Crystal record: BaSbO3 (C2/m)

BaSbO3 was derived from BaBiO3 (C2/m) by replacing Bi by Sb.

How was it computed?
The geometry is from r2SCAN (VASP, 520 eV cutoff) under symmetry constraints. Single-point runs followed with the hybrid HSE06 (VASP). Values from PBEsol (GPAW) and the machine-learned potential MACE-MPA-0 follow a separate relaxation.

Computing times, on virtual CPUs of a shared Intel Xeon server
Method | k-points | One run
r2SCAN (VASP) | 7×7×6 | not given
PBEsol (GPAW) | 7×7×6 | 2.8 min on 8 CPUs
rSCAN (VASP) | 7×7×6 | not given
HSE06 (VASP) | 4×4×4 | not given
MACE-MPA-0 | n/a | under 1 s on 1 CPU
One run is the wall time to compute the 10-atom cell from scratch, at fixed geometry with those k-points, plus any analysis of its bands, orbitals and charges, which differs between methods.

Spin-orbit coupling is left out of the properties listed below, though the crystal holds Sb.

Where are the atoms?
The crystal is monoclinic (C2/m). Its primitive cell in fractional coordinates:
a, b, c = 5.988, 5.988, 6.005 Å; α, β, γ = 120.06°, 120.06°, 59.97°
O 0.7532 0.2786 0.2797
O 0.7214 0.2468 0.7203
O 0.2468 0.7214 0.7203
O 0.2786 0.7532 0.2797
O 0.7367 0.7367 0.7678
O 0.2633 0.2633 0.2322
Ba 0.7502 0.7502 0.2508
Ba 0.2498 0.2498 0.7492
Sb 0 0 0
Sb 0.5 0.5 0.5

What does the calculation predict?
Band gap (eV): r2SCAN gives 0.91, HSE06 gives 1.40, PBEsol gives 0.62
Formation energy (eV/atom): r2SCAN gives −2.272, PBEsol gives −2.100, MACE-MPA-0 gives −2.169
Volume per atom (Å³): r2SCAN gives 15.21, PBEsol gives 15.08, MACE-MPA-0 gives 15.96

In r2SCAN the gap is indirect; the valence edge is mainly O p and Sb s; the conduction edge is mainly Sb s, Sb p and O p.

What is known of its stability?
At 0 K, local-orbital LDA in the program SIESTA finds it unstable against strain.